Relaxed structures: NaSb3F10

One point defect at a time was put into NaSb3F10: F vacancy (site 2 of 4); Na-on-Sb antisite; Cu interstitial. The perfect cell has 28 atoms. Its lattice was held, and the atoms relaxed.

A neutral F vacancy (site 2 of 4) in NaSb3F10 (P63), 28-atom cell, spin-polarized, relaxed in PBE:
27
Lattice="0 0 8.1119 8.405 0 0 -4.2025 7.279 0" pbc="T T T"
Na -0.137 4.907 1.176
F 4.312 2.37 1.89
Sb 2.375 0.779 2.149
Sb 6.518 1.586 2.13
Sb 3.591 4.66 2.079
F -1.65 3.557 2.257
F -0.171 6.947 2.271
F 0.064 1.613 2.771
F 2.72 6.381 2.78
F -2.672 6.47 2.956
F 2.625 1.462 3.975
F 6.003 1.526 4.028
F 4.084 4.314 3.967
Na 4.227 2.447 5.373
F -0.019 4.877 6.006
Sb -2.306 5.702 6.127
Sb 0.415 2.521 6.161
Sb 1.826 6.451 6.171
F 4.392 0.302 6.315
F 2.22 3.351 6.253
F 5.95 3.721 6.314
F 4.176 5.654 6.749
F 1.408 0.861 6.751
F 6.941 0.838 6.86
F -1.805 5.825 8.031
F 0.161 2.926 8.071
F 1.621 5.901 8.054

A neutral Cu interstitial in NaSb3F10 (P63), 28-atom cell, spin-polarized, relaxed in PBE:
29
Lattice="0 0 8.1119 8.405 0 0 -4.2025 7.279 0" pbc="T T T"
Cu -3.53 6.744 0.485
Na 0.066 4.953 1.31
F 4.437 2.579 1.745
F 1.986 3.905 1.99
Sb 6.373 1.806 2.063
Sb 3.687 4.911 2.196
F -1.678 3.742 2.307
Sb 1.864 0.741 2.421
F -0.706 6.813 2.482
F 2.455 6.343 2.847
F -0.126 1.735 3.032
F -3.171 6.539 3.553
F 5.751 1.578 3.906
F 3.839 4.29 4.064
F 2.281 1.417 4.41
Na 4.189 2.399 5.375
F 0.111 4.835 5.766
Sb -1.968 5.61 5.925
F 6.077 3.674 5.997
Sb 1.981 6.391 6.069
F 4.53 0.214 6.189
Sb 0.636 2.416 6.171
F 2.354 3.372 6.475
F 7.098 0.781 6.728
F 4.467 5.716 6.783
F 1.568 0.845 7.069
F -1.526 5.609 7.862
F 0.078 2.942 8.004
F 1.739 5.932 7.967
